Triclinic YTiBr2Cl4 from first principles

YTiBr2Cl4 was built from InCl3 (C2/m) by replacing 33.3% of the Cl by Br in an ordered pattern, then replacing In by Y, then replacing 50% of the Y by Ti in an ordered pattern.

How was it computed?
r2SCAN+D3(BJ): meta-GGA DFT (our DFT code), gave the structure
HSE06+D3(BJ): hybrid DFT (our DFT code), relaxed for itself

Computing times, on virtual CPUs of a shared AMD EPYC server
Method | k-points | One run
r2SCAN+D3(BJ) (our DFT code) | 6×6×6 | 3.2 min on 4 CPUs
r2SCAN+D3(BJ) (VASP) | 6×6×6 | not given
r2SCAN+D3(BJ)-ATM (our DFT code) | 6×6×6 | 3.8 min on 4 CPUs
r2SCAN0 (our DFT code) | 4×3×3 | 4.6 min on 2 CPUs
HSE06+D3(BJ) (our DFT code) | 3×3×3 | 2.2 min on 2 CPUs
PBEsol+DMFT (w2dynamics) | 6×6×6 | not given
One run is the wall time to compute the 8-atom cell from scratch, at fixed geometry with those k-points, plus any analysis of its bands, orbitals and charges, which differs between methods. Semilocal runs correct the energies, forces and stresses of HSE06+D3(BJ) (our DFT code) for a coarse k-mesh, and a single run's time leaves them out. DMFT's k-points and times are for primitive cells, which can have fewer atoms, and one run covers its bands and all the iterations of its loop.

The formation energy's elemental references include the Br2 molecule. HSE06+D3(BJ) (our DFT code): In tests on layered crystals, this functional made a layer's own lattice about 1% too small, and put the layers about 3% too close. The HSE06+D3(BJ) k-mesh is coarse, which can put its gap about 0.05 eV off. Bulk YTiBr2Cl4 was computed with parallel spins. At its relaxed geometry under rVV10, the lower of two antiparallel starts ends within 15 meV per magnetic atom, so the true order is left open.

Where are the atoms?
The crystal is triclinic (P1). Its primitive cell in JSON:
{"lattice_angstrom": [[3.1994, -5.7336, -0.1144], [3.3223, 5.8049, 0.099], [-2.1308, 0.0879, 6.0903]], "species": ["Br", "Br", "Cl", "Cl", "Cl", "Cl", "Ti", "Y"], "fractional": [[0.2385, 0.2507, 0.2632], [0.0586, 0.3995, 0.7522], [0.7607, 0.7975, 0.7652], [0.9178, 0.5436, 0.2255], [0.6016, 0.942, 0.2288], [0.4344, 0.0687, 0.7632], [0.8315, 0.1617, 0.0008], [0.157, 0.8362, 0.0013]]}

What does the calculation predict?
Property | r2SCAN+D3(BJ) | HSE06+D3(BJ)
Band gap (eV) | 0.74 | 2.63
Formation energy (eV/atom) | −2.202 | −2.162
Spin moment per atom (μB) | 0.12 | 0.12
Volume per atom (Å³) | 28.61 | 27.66

In r2SCAN+D3(BJ) the valence edge is mainly Ti d; the conduction edge is mainly Ti d. r2SCAN0 typically makes a semiconductor's gap 0.7 eV too wide. The hybrid r2SCAN0 in our DFT code disagrees on the band gap, giving 3.97 eV. Local-orbital LDA in the program SIESTA disagrees on the volume per atom, giving 24.65 Å³. Dynamical mean-field theory (PBEsol+DMFT in w2dynamics; U = 4.6 eV and J = 0.57 eV on Ti d; a static U of 3 eV on Br p and 4 eV on Cl p) describes the paramagnet at 600 K. Such results depend on U and J, and a gap is typically 0.6 eV off. The paramagnet is an insulator, whose states are 86% Ti d just below the gap and 89% just above. It has a gap of about 0.8 eV and unscreened d moments of up to 1.0 μB.

What is known of its stability?
At 0 K, r2SCAN+D3(BJ) finds no imaginary vibration at the zone centre. Its r2SCAN+D3(BJ) energy of mixing from YBrCl2 and TiBrCl2 in the P1 structure is +11 meV/atom.